Relaxed structures: Zr4Sb2AsP

Films of Zr4Sb2AsP with (11-20) faces were cut to different thicknesses. Each has the bulk's composition, and bare surfaces. The in-plane lattice was held at the bulk's, and all atoms relaxed.

The (11-20) surface of Zr4Sb2AsP (P-3m1), 3.8 Å film, relaxed in PBEsol:
16
Lattice="13.2905 0 0 0 6.6386 0 0 0 14.9164" pbc="T T F"
Sb 9.955 0.225 5.864
Sb 3.336 6.413 5.864
As 0 3.319 6.316
P 6.645 3.319 6.505
Zr 1.658 1.566 7.335
Zr 5.017 1.574 7.323
Zr 8.274 5.065 7.323
Zr 11.632 5.073 7.335
Zr 8.274 1.746 7.593
Zr 11.632 1.754 7.581
Zr 1.658 4.885 7.581
Zr 5.017 4.893 7.593
P 6.645 0 8.412
As 0 0 8.601
Sb 3.336 3.094 9.052
Sb 9.955 3.545 9.052

The (11-20) surface of Zr4Sb2AsP (P-3m1), 5.7 Å film, relaxed in PBEsol:
24
Lattice="13.2905 0 0 0 6.6386 0 0 0 16.8328" pbc="T T F"
Sb 9.933 0.9 6.294
As 0 3.319 6.344
Sb 3.357 5.738 6.294
P 6.645 3.319 6.477
Zr 1.442 1.186 6.71
Zr 5.315 1.178 6.731
Zr 7.975 5.461 6.731
Zr 11.848 5.452 6.71
As 0 0 8.416
P 6.645 0 8.416
Zr 8.075 2.079 8.416
Zr 11.783 2.116 8.416
Sb 3.364 2.308 8.416
Sb 9.926 4.33 8.416
Zr 1.507 4.523 8.416
Zr 5.215 4.56 8.416
Zr 1.442 1.186 10.123
Zr 5.315 1.178 10.101
Zr 7.975 5.461 10.101
Zr 11.848 5.452 10.123
P 6.645 3.319 10.355
Sb 9.933 0.9 10.538
As 0 3.319 10.488
Sb 3.357 5.738 10.538

The (11-20) surface of Zr4Sb2AsP (P-3m1), 7.7 Å film, relaxed in PBEsol:
32
Lattice="13.2905 0 0 0 6.6386 0 0 0 18.7492" pbc="T T F"
As 0 3.319 6.24
Sb 9.923 0.865 6.344
Sb 3.367 5.774 6.344
P 6.645 3.319 6.419
Zr 1.412 1.168 6.789
Zr 5.319 1.181 6.825
Zr 7.971 5.458 6.825
Zr 11.878 5.47 6.789
Zr 8.029 2.168 8.349
Zr 11.816 2.175 8.264
Zr 1.475 4.464 8.264
Zr 5.262 4.471 8.349
Sb 3.339 2.264 8.494
Sb 9.951 4.375 8.494
As 0 0 8.584
P 6.645 0 8.559
As 0 3.319 10.166
P 6.645 3.319 10.191
Sb 9.951 1.055 10.255
Sb 3.339 5.583 10.255
Zr 5.262 1.152 10.4
Zr 8.029 5.487 10.4
Zr 1.475 1.145 10.485
Zr 11.816 5.494 10.485
Zr 7.971 2.138 11.924
Zr 5.319 4.5 11.924
Zr 11.878 2.151 11.96
Zr 1.412 4.488 11.96
P 6.645 0 12.33
Sb 3.367 2.454 12.406
Sb 9.923 4.184 12.406
As 0 0 12.509

The (11-20) surface of Zr4Sb2AsP (P-3m1), 9.6 Å film, relaxed in PBEsol:
40
Lattice="13.2905 0 0 0 6.6386 0 0 0 20.6656" pbc="T T F"
Sb 9.921 0.9 6.326
As 0 3.319 6.271
Sb 3.37 5.739 6.326
P 6.645 3.319 6.462
Zr 1.468 1.197 6.728
Zr 11.823 5.441 6.728
Zr 5.299 1.188 6.784
Zr 7.992 5.45 6.784
Zr 11.814 2.162 8.285
Zr 1.476 4.477 8.285
As 0 0 8.432
Zr 8.031 2.133 8.364
Zr 5.259 4.505 8.364
P 6.645 0 8.478
Sb 3.356 2.279 8.483
Sb 9.935 4.359 8.483
Zr 1.417 1.099 10.333
Zr 5.316 1.086 10.333
Sb 9.964 1.117 10.333
As 0 3.319 10.333
P 6.645 3.319 10.333
Sb 3.327 5.522 10.333
Zr 11.874 5.54 10.333
Zr 7.975 5.553 10.333
As 0 0 12.233
P 6.645 0 12.188
Sb 3.356 2.279 12.182
Sb 9.935 4.359 12.182
Zr 8.031 2.133 12.301
Zr 5.259 4.505 12.301
Zr 11.814 2.162 12.381
Zr 1.476 4.477 12.381
Zr 1.468 1.197 13.937
Zr 5.299 1.188 13.882
Zr 11.823 5.441 13.937
Zr 7.992 5.45 13.882
P 6.645 3.319 14.203
Sb 9.921 0.9 14.34
Sb 3.37 5.739 14.34
As 0 3.319 14.395
